Relaxed structures: SnPtS4

A uniaxial stress strained a sheet of SnPtS4 along a shortest lattice vector. Positive strain is tensile. The atoms and the rest of the lattice relaxed, so that the only stress is the imposed one.

A sheet of SnPtS4, relaxed in BLYP (VASP):
6
Lattice="3.7182 0 0 0 6.4277 0 0 0 15.7886" pbc="T T F"
S 1.859 5.216 6.48
S 0 2.278 6.581
Sn 0 0 7.894
Pt 1.859 3.214 7.894
S 0 4.149 9.208
S 1.859 1.212 9.309

A sheet of SnPtS4, +1% uniaxial strain along a shortest lattice vector, relaxed in r2SCAN (VASP):
6
Lattice="3.6432 0 0 0 6.2163 0 0 0 15.7886" pbc="T T F"
S 1.822 5.058 6.499
S 0 2.205 6.604
Sn 0 0 7.894
Pt 1.822 3.108 7.894
S 0 4.011 9.185
S 1.822 1.158 9.289

A sheet of SnPtS4, +1% uniaxial strain along a shortest lattice vector, relaxed in PBEsol (Quantum ESPRESSO):
6
Lattice="3.6285 0 0 0 6.1936 0 0 0 15.7886" pbc="T T F"
S 1.814 5.026 6.5
S 0 2.21 6.615
Sn 0 0 7.894
Pt 1.814 3.097 7.894
S 0 3.984 9.174
S 1.814 1.168 9.289

A sheet of SnPtS4, +1% uniaxial strain along a shortest lattice vector, relaxed in BLYP (VASP):
6
Lattice="3.7555 0 0 0 6.4164 0 0 0 15.7886" pbc="T T F"
S 1.878 5.212 6.484
S 0 2.282 6.588
Sn 0 0 7.894
Pt 1.878 3.208 7.894
S 0 4.135 9.2
S 1.878 1.205 9.305

A sheet of SnPtS4, +2% uniaxial strain along a shortest lattice vector, relaxed in r2SCAN (VASP):
6
Lattice="3.6792 0 0 0 6.2036 0 0 0 15.7886" pbc="T T F"
S 1.84 5.054 6.503
S 0 2.208 6.612
Sn 0 0 7.894
Pt 1.84 3.102 7.894
S 0 3.996 9.177
S 1.84 1.15 9.286

A sheet of SnPtS4, +2% uniaxial strain along a shortest lattice vector, relaxed in PBEsol (Quantum ESPRESSO):
6
Lattice="3.6645 0 0 0 6.1808 0 0 0 15.7886" pbc="T T F"
S 1.832 5.022 6.504
S 0 2.213 6.623
Sn 0 0 7.894
Pt 1.832 3.09 7.894
S 0 3.968 9.166
S 1.832 1.159 9.285

A sheet of SnPtS4, +2% uniaxial strain along a shortest lattice vector, relaxed in BLYP (VASP):
6
Lattice="3.7926 0 0 0 6.4054 0 0 0 15.7886" pbc="T T F"
S 1.896 5.208 6.488
S 0 2.285 6.596
Sn 0 0 7.894
Pt 1.896 3.203 7.894
S 0 4.121 9.193
S 1.896 1.198 9.301

A sheet of SnPtS4, +3% uniaxial strain along a shortest lattice vector, relaxed in r2SCAN (VASP):
6
Lattice="3.7153 0 0 0 6.1912 0 0 0 15.7886" pbc="T T F"
S 1.858 5.049 6.507
S 0 2.211 6.619
Sn 0 0 7.894
Pt 1.858 3.096 7.894
S 0 3.981 9.169
S 1.858 1.142 9.282

A sheet of SnPtS4, +3% uniaxial strain along a shortest lattice vector, relaxed in PBEsol (Quantum ESPRESSO):
6
Lattice="3.7004 0 0 0 6.1681 0 0 0 15.7886" pbc="T T F"
S 1.85 5.017 6.508
S 0 2.217 6.632
Sn 0 0 7.894
Pt 1.85 3.084 7.894
S 0 3.951 9.157
S 1.85 1.151 9.28

A sheet of SnPtS4, +3% uniaxial strain along a shortest lattice vector, relaxed in BLYP (VASP):
6
Lattice="3.8298 0 0 0 6.3949 0 0 0 15.7886" pbc="T T F"
S 1.915 5.204 6.492
S 0 2.288 6.603
Sn 0 0 7.894
Pt 1.915 3.197 7.894
S 0 4.107 9.185
S 1.915 1.191 9.297

A sheet of SnPtS4, +3% uniaxial strain along a shortest lattice vector, other dimensions held, relaxed in r2SCAN (VASP):
6
Lattice="3.7153 0 0 0 6.2293 0 0 0 15.7886" pbc="T T F"
S 1.858 5.075 6.513
S 0 2.222 6.623
Sn 0 0 7.894
Pt 1.858 3.115 7.894
S 0 4.007 9.166
S 1.858 1.154 9.276

A sheet of SnPtS4, +3% uniaxial strain along a shortest lattice vector, other dimensions held, relaxed in PBEsol (Quantum ESPRESSO):
6
Lattice="3.7004 0 0 0 6.2068 0 0 0 15.7886" pbc="T T F"
S 1.85 5.043 6.514
S 0 2.228 6.635
Sn 0 0 7.894
Pt 1.85 3.103 7.894
S 0 3.979 9.153
S 1.85 1.163 9.274

A sheet of SnPtS4, +3% uniaxial strain along a shortest lattice vector, other dimensions held, relaxed in BLYP (VASP):
6
Lattice="3.8298 0 0 0 6.4278 0 0 0 15.7886" pbc="T T F"
S 1.915 5.227 6.497
S 0 2.298 6.606
Sn 0 0 7.894
Pt 1.915 3.214 7.894
S 0 4.13 9.183
S 1.915 1.201 9.292
